Relaxed structures: SiO2

In SiO2, one Si atom in 16 was replaced by Pt or Au. All runs used one cell of 48 atoms, in which the atoms and the lattice relaxed.

SiO2 (I-42d), relaxed in LDA (SIESTA):
{"group": "I-42d", "cell": {"a": 4.644, "c": 7.322}, "sites": [["O", "8d", 0.1428, 0.75, 0.125], ["Si", "4a", 0, 0, 0]]}

Pt substituting for Si in SiO2 (I-42d), 1 in 16, spin-polarized, relaxed in r2SCAN (our DFT code):
{"group": "I-4", "cell": {"a": 10.083, "c": 14.047}, "sites": [["O", "8g", 0.0243, 0.3719, 0.6849], ["O", "8g", 0.0456, 0.8804, 0.1937], ["O", "8g", 0.0481, 0.8789, 0.6728], ["O", "8g", 0.0835, 0.7023, 0.0659], ["O", "8g", 0.0909, 0.3416, 0.2112], ["O", "8g", 0.0953, 0.234, 0.5391], ["O", "8g", 0.1544, 0.178, 0.0756], ["O", "8g", 0.1623, 0.7046, 0.5652], ["Pt", "2c", 0, 0.5, 0.25], ["Si", "2d", 0, 0.5, 0.75], ["Si", "4e", 0, 0, 0.2621], ["Si", "8g", 0.0232, 0.7441, 0.6148], ["Si", "8g", 0.0286, 0.2349, 0.1351], ["Si", "8g", 0.2156, 0.7349, 0.0041]]}

Pt substituting for Si in SiO2 (I-42d), 1 in 16, spin-polarized, relaxed in PBEsol (our DFT code):
{"group": "I-4", "cell": {"a": 10.144, "c": 14.08}, "sites": [["O", "8g", 0.0247, 0.3718, 0.6851], ["O", "8g", 0.0467, 0.8809, 0.1935], ["O", "8g", 0.0484, 0.879, 0.673], ["O", "8g", 0.0853, 0.7033, 0.0655], ["O", "8g", 0.0881, 0.3413, 0.2123], ["O", "8g", 0.0964, 0.2331, 0.5398], ["O", "8g", 0.1532, 0.1797, 0.076], ["O", "8g", 0.1607, 0.7043, 0.5648], ["Pt", "2c", 0, 0.5, 0.25], ["Si", "2d", 0, 0.5, 0.75], ["Si", "4e", 0, 0, 0.262], ["Si", "8g", 0.0224, 0.7443, 0.615], ["Si", "8g", 0.0267, 0.2352, 0.1353], ["Si", "8g", 0.2172, 0.7359, 0.0035]]}

Pt substituting for Si in SiO2 (I-42d), 1 in 16, spin-polarized, relaxed in LDA (SIESTA):
{"group": "I-4", "cell": {"a": 9.579, "c": 13.842}, "sites": [["O", "8g", 0.0486, 0.6299, 0.3161], ["O", "8g", 0.0671, 0.1188, 0.8042], ["O", "8g", 0.0734, 0.1192, 0.3291], ["O", "8g", 0.0828, 0.3131, 0.9321], ["O", "8g", 0.0989, 0.7886, 0.4622], ["O", "8g", 0.1054, 0.6612, 0.7855], ["O", "8g", 0.1516, 0.842, 0.9227], ["O", "8g", 0.1619, 0.3208, 0.437], ["Pt", "2d", 0, 0.5, 0.75], ["Si", "2c", 0, 0.5, 0.25], ["Si", "4e", 0, 0, 0.2648], ["Si", "8g", 0.0227, 0.2566, 0.387], ["Si", "8g", 0.0266, 0.7673, 0.8617], ["Si", "8g", 0.2154, 0.2606, 0.9962]]}

Au substituting for Si in SiO2 (I-42d), 1 in 16, spin-polarized, relaxed in r2SCAN (our DFT code):
{"group": "I-4", "cell": {"a": 10.113, "c": 13.854}, "sites": [["Au", "2c", 0, 0.5, 0.25], ["O", "8g", 0.0201, 0.3713, 0.6845], ["O", "8g", 0.0455, 0.8814, 0.1952], ["O", "8g", 0.048, 0.8795, 0.669], ["O", "8g", 0.0765, 0.7042, 0.0657], ["O", "8g", 0.0902, 0.2401, 0.5344], ["O", "8g", 0.0927, 0.3358, 0.2194], ["O", "8g", 0.1602, 0.1769, 0.0802], ["O", "8g", 0.168, 0.7046, 0.5649], ["Si", "2d", 0, 0.5, 0.75], ["Si", "4e", 0, 0, 0.2651], ["Si", "8g", 0.0271, 0.7429, 0.6124], ["Si", "8g", 0.0324, 0.2335, 0.1385], ["Si", "8g", 0.2104, 0.7327, 0.0041]]}

Au substituting for Si in SiO2 (I-42d), 1 in 16, spin-polarized, relaxed in PBEsol (our DFT code):
{"group": "I-4", "cell": {"a": 10.167, "c": 13.899}, "sites": [["Au", "2c", 0, 0.5, 0.25], ["O", "8g", 0.0218, 0.3714, 0.6847], ["O", "8g", 0.0469, 0.8819, 0.1945], ["O", "8g", 0.0486, 0.8795, 0.6698], ["O", "8g", 0.0792, 0.7046, 0.0653], ["O", "8g", 0.0899, 0.3355, 0.2202], ["O", "8g", 0.092, 0.2378, 0.5355], ["O", "8g", 0.1584, 0.1791, 0.0802], ["O", "8g", 0.1657, 0.704, 0.5648], ["Si", "2d", 0, 0.5, 0.75], ["Si", "4e", 0, 0, 0.2644], ["Si", "8g", 0.0257, 0.7433, 0.613], ["Si", "8g", 0.03, 0.2343, 0.1384], ["Si", "8g", 0.2128, 0.734, 0.0036]]}

Au substituting for Si in SiO2 (I-42d), 1 in 16, spin-polarized, relaxed in LDA (SIESTA):
{"group": "I-4", "cell": {"a": 9.628, "c": 13.665}, "sites": [["Au", "2d", 0, 0.5, 0.75], ["O", "8g", 0.0463, 0.6301, 0.3167], ["O", "8g", 0.0661, 0.1181, 0.8042], ["O", "8g", 0.0725, 0.1188, 0.3309], ["O", "8g", 0.0773, 0.3124, 0.932], ["O", "8g", 0.0951, 0.7841, 0.4661], ["O", "8g", 0.1083, 0.6675, 0.7786], ["O", "8g", 0.156, 0.8416, 0.9199], ["O", "8g", 0.1663, 0.3197, 0.4363], ["Si", "2c", 0, 0.5, 0.25], ["Si", "4e", 0, 0, 0.266], ["Si", "8g", 0.0251, 0.2574, 0.3884], ["Si", "8g", 0.0299, 0.7678, 0.8593], ["Si", "8g", 0.2117, 0.2627, 0.9955]]}
